Relaxed structures: NbW5Mo4

Films of NbW5Mo4 with (110) faces were cut to different thicknesses. Each has the bulk's composition, and bare surfaces. The in-plane lattice was held at the bulk's, and all atoms relaxed.

NbW5Mo4 (P4/mmm), relaxed in PBEsol:
{"group": "P4/mmm", "cell": {"a": 3.152, "c": 15.788}, "sites": [["Mo", "2g", 0, 0, 0.2021], ["Mo", "2g", 0, 0, 0.4007], ["Nb", "1a", 0, 0, 0], ["W", "1d", 0.5, 0.5, 0.5], ["W", "2h", 0.5, 0.5, 0.1036], ["W", "2h", 0.5, 0.5, 0.3019]]}

The (110) surface of NbW5Mo4 (P4/mmm), 4.5 Å film, relaxed in r2SCAN:
20
Lattice="15.8905 0 0 0 4.4834 0 0 0 15.2282" pbc="T T F"
Nb 0 2.242 6.438
W 1.662 0 6.65
W 14.229 0 6.65
Mo 3.195 2.242 6.561
Mo 6.362 2.242 6.552
Mo 9.529 2.242 6.552
Mo 12.695 2.242 6.561
W 4.804 0 6.651
W 7.945 0 6.654
W 11.087 0 6.651
W 1.662 2.242 8.579
W 4.804 2.242 8.577
W 7.945 2.242 8.574
W 11.087 2.242 8.577
W 14.229 2.242 8.579
Mo 3.195 0 8.667
Mo 6.362 0 8.676
Mo 9.529 0 8.676
Mo 12.695 0 8.667
Nb 0 0 8.79

The (110) surface of NbW5Mo4 (P4/mmm), 4.5 Å film, relaxed in PBEsol:
20
Lattice="15.7875 0 0 0 4.4577 0 0 0 15.2282" pbc="T T F"
Nb 0 2.229 6.456
W 1.646 0 6.649
W 14.141 0 6.649
Mo 3.172 2.229 6.569
Mo 6.319 2.229 6.559
Mo 9.468 2.229 6.559
Mo 12.615 2.229 6.569
W 4.772 0 6.651
W 7.894 0 6.653
W 11.015 0 6.651
W 1.646 2.229 8.58
W 4.772 2.229 8.577
W 7.894 2.229 8.575
W 11.015 2.229 8.577
W 14.141 2.229 8.58
Mo 3.172 0 8.66
Mo 6.319 0 8.669
Mo 9.468 0 8.669
Mo 12.615 0 8.66
Nb 0 0 8.772

The (110) surface of NbW5Mo4 (P4/mmm), 6.7 Å film, relaxed in r2SCAN:
30
Lattice="15.8905 0 0 0 4.4834 0 0 0 17.4564" pbc="T T F"
Nb 0 2.242 6.382
W 1.649 0 6.565
W 4.774 0 6.599
W 7.945 0 6.608
W 11.116 0 6.599
W 14.241 0 6.565
Mo 3.182 2.242 6.554
Mo 6.356 2.242 6.552
Mo 9.534 2.242 6.552
Mo 12.709 2.242 6.554
Nb 0 0 8.728
Mo 3.198 0 8.728
Mo 6.367 0 8.728
Mo 9.523 0 8.728
Mo 12.692 0 8.728
W 1.626 2.242 8.728
W 4.794 2.242 8.728
W 7.945 2.242 8.728
W 11.097 2.242 8.728
W 14.264 2.242 8.728
W 7.945 0 10.848
W 1.649 0 10.891
W 4.774 0 10.857
W 11.116 0 10.857
W 14.241 0 10.891
Mo 3.182 2.242 10.902
Mo 6.356 2.242 10.904
Mo 9.534 2.242 10.904
Mo 12.709 2.242 10.902
Nb 0 2.242 11.074

The (110) surface of NbW5Mo4 (P4/mmm), 6.7 Å film, relaxed in PBEsol:
30
Lattice="15.7875 0 0 0 4.4577 0 0 0 17.4564" pbc="T T F"
Nb 0 2.229 6.407
W 1.641 0 6.576
W 4.748 0 6.604
W 7.894 0 6.611
W 11.039 0 6.604
W 14.147 0 6.576
Mo 3.163 2.229 6.575
Mo 6.317 2.229 6.569
Mo 9.47 2.229 6.569
Mo 12.624 2.229 6.575
Nb 0 0 8.728
Mo 3.175 0 8.728
Mo 6.325 0 8.728
Mo 9.462 0 8.728
Mo 12.612 0 8.728
W 1.604 2.229 8.728
W 4.76 2.229 8.728
W 7.894 2.229 8.728
W 11.028 2.229 8.728
W 14.183 2.229 8.728
W 7.894 0 10.846
W 1.641 0 10.88
W 4.748 0 10.852
W 11.039 0 10.852
W 14.147 0 10.88
Mo 3.163 2.229 10.881
Mo 6.317 2.229 10.888
Mo 9.47 2.229 10.888
Mo 12.624 2.229 10.881
Nb 0 2.229 11.049

The (110) surface of NbW5Mo4 (P4/mmm), 8.9 Å film, relaxed in r2SCAN:
40
Lattice="15.8905 0 0 0 4.4834 0 0 0 19.6847" pbc="T T F"
Nb 0 2.242 6.384
Mo 3.205 2.242 6.544
Mo 6.37 2.242 6.545
Mo 9.52 2.242 6.545
Mo 12.685 2.242 6.544
W 1.676 0 6.569
W 4.803 0 6.607
W 7.945 0 6.609
W 11.087 0 6.607
W 14.215 0 6.569
Nb 0 0 8.7
Mo 3.195 0 8.718
Mo 6.363 0 8.729
Mo 9.527 0 8.729
Mo 12.695 0 8.718
W 1.632 2.242 8.697
W 4.788 2.242 8.711
W 7.945 2.242 8.711
W 11.102 2.242 8.711
W 14.258 2.242 8.697
W 1.632 0 10.988
W 4.788 0 10.974
W 7.945 0 10.973
W 11.102 0 10.974
W 14.258 0 10.988
Nb 0 2.242 10.984
Mo 3.195 2.242 10.967
Mo 6.363 2.242 10.956
Mo 9.527 2.242 10.956
Mo 12.695 2.242 10.967
Mo 3.205 0 13.141
Mo 6.37 0 13.14
Mo 9.52 0 13.14
Mo 12.685 0 13.141
W 1.676 2.242 13.116
W 4.803 2.242 13.077
W 7.945 2.242 13.075
W 11.087 2.242 13.077
W 14.215 2.242 13.116
Nb 0 0 13.301

The (110) surface of NbW5Mo4 (P4/mmm), 8.9 Å film, relaxed in PBEsol:
40
Lattice="15.7875 0 0 0 4.4577 0 0 0 19.6847" pbc="T T F"
Nb 0 2.229 6.416
W 1.662 0 6.586
W 4.775 0 6.62
W 7.894 0 6.62
W 11.012 0 6.62
W 14.125 0 6.586
Mo 3.187 2.229 6.567
Mo 6.329 2.229 6.567
Mo 9.459 2.229 6.567
Mo 12.6 2.229 6.567
Nb 0 0 8.707
Mo 3.173 0 8.727
Mo 6.322 0 8.737
Mo 9.466 0 8.737
Mo 12.614 0 8.727
W 1.615 2.229 8.707
W 4.755 2.229 8.722
W 7.894 2.229 8.721
W 11.032 2.229 8.722
W 14.172 2.229 8.707
Mo 6.322 2.229 10.948
Mo 9.466 2.229 10.948
W 1.615 0 10.978
W 4.755 0 10.963
W 7.894 0 10.963
W 11.032 0 10.963
W 14.172 0 10.978
Nb 0 2.229 10.977
Mo 3.173 2.229 10.958
Mo 12.614 2.229 10.958
Mo 3.187 0 13.117
Mo 6.329 0 13.118
Mo 9.459 0 13.118
Mo 12.6 0 13.117
W 1.662 2.229 13.098
W 4.775 2.229 13.065
W 7.894 2.229 13.064
W 11.012 2.229 13.065
W 14.125 2.229 13.098
Nb 0 0 13.269
